Relaxed structures: Ba2TiSnO6

Biaxial strain was applied to Ba2TiSnO6 in the (001) plane. Positive strain is tensile. The atoms and the rest of the lattice relaxed, so that the only stress is the imposed one.

Ba2TiSnO6 (P4/mmm), -0.5% biaxial strain in the (001) plane, relaxed in PBE (VASP):
{"group": "P4/mmm", "cell": {"a": 4.099, "c": 8.225}, "sites": [["Ba", "2g", 0, 0, 0.2421], ["O", "2e", 0, 0.5, 0.5], ["O", "2f", 0, 0.5, 0], ["O", "2h", 0.5, 0.5, 0.2402], ["Sn", "1d", 0.5, 0.5, 0.5], ["Ti", "1c", 0.5, 0.5, 0]]}

Ba2TiSnO6 (P4/mmm), +0.5% biaxial strain in the (001) plane, relaxed in PBE (VASP):
{"group": "P4/mmm", "cell": {"a": 4.14, "c": 8.17}, "sites": [["Ba", "2g", 0, 0, 0.2421], ["O", "2e", 0, 0.5, 0.5], ["O", "2f", 0, 0.5, 0], ["O", "2h", 0.5, 0.5, 0.2402], ["Sn", "1d", 0.5, 0.5, 0.5], ["Ti", "1c", 0.5, 0.5, 0]]}

Ba2TiSnO6 (P4/mmm), +1% biaxial strain in the (001) plane, relaxed in PBE (VASP):
{"group": "P4/mmm", "cell": {"a": 4.16, "c": 8.143}, "sites": [["Ba", "2g", 0, 0, 0.2421], ["O", "2e", 0, 0.5, 0.5], ["O", "2f", 0, 0.5, 0], ["O", "2h", 0.5, 0.5, 0.2402], ["Sn", "1d", 0.5, 0.5, 0.5], ["Ti", "1c", 0.5, 0.5, 0]]}

Ba2TiSnO6 (P4/mmm), +1% biaxial strain in the (001) plane, other dimensions held, relaxed in PBE (VASP):
{"group": "P4/mmm", "cell": {"a": 4.16, "c": 8.197}, "sites": [["Ba", "2g", 0, 0, 0.2419], ["O", "2e", 0, 0.5, 0.5], ["O", "2f", 0, 0.5, 0], ["O", "2h", 0.5, 0.5, 0.24], ["Sn", "1d", 0.5, 0.5, 0.5], ["Ti", "1c", 0.5, 0.5, 0]]}
